Sn3S4Se2 (C2/m)

The starting structure is that of SnS2 (P-3m1), with 1/3 of the S replaced by Se in one ordered arrangement.

How was it computed?
PBE+D3(BJ): plane-wave DFT (GPAW), gave the structure
HSE06@PBE: hybrid DFT (GPAW), at the PBE+D3(BJ) geometry
PET-MAD-S 1.6+D3(BJ): machine-learned potential, relaxed for itself

Computing times, on virtual CPUs of a shared server
Method | k-points | One run
PBE+D3(BJ) (GPAW) | 6×6×3 | 3.4 min on 4 CPUs
r2SCAN+D3(BJ) (VASP) | 6×6×3 | not given
HSE06@PBE (GPAW) | 4×4×2 | 5.6 min on 4 CPUs
PET-MAD-S 1.6+D3(BJ) | n/a | under 1 s on 1 CPU
One run is the wall time to compute the 9-atom cell from scratch, at fixed geometry with those k-points, plus any analysis of its bands, orbitals and charges, which differs between methods.

The HSE06@PBE k-mesh misses a band edge, which was reached by a step of 0.23 eV along the PBE+D3(BJ) bands. The formation energy's elemental references include the S8 molecule.

Where are the atoms?
Monoclinic, C2/m (No. 12), with a = 13.513 Å, b = 3.725 Å, c = 8.687 Å, β = 103.8°
S 4i (0.5320, 0, 0.308), 4i (0.1932, 0, 0.636)
Se 4i (0.1461, 0, 0.016)
Sn 4i (0.1686, 0, 0.335), 2b (0, 1/2, 0)

What is known of its stability?
At 0 K, PET-MAD-S 1.6+D3(BJ) finds no imaginary vibration in a supercell of 18 atoms.

What does the calculation predict?
Method | Band gap (eV) | Formation energy (eV/atom) | Volume per atom (Å³) | Bulk modulus (GPa)
PBE+D3(BJ) | 0.81 | −0.488 | 23.59 | n/a
HSE06@PBE | 1.46 | n/a | n/a | n/a
PET-MAD-S 1.6+D3(BJ) | n/a | −0.539 | 24.05 | 37

In PBE+D3(BJ) the gap is indirect; the valence edge is mainly Se p; the conduction edge is mainly Sn s, S p and Se p.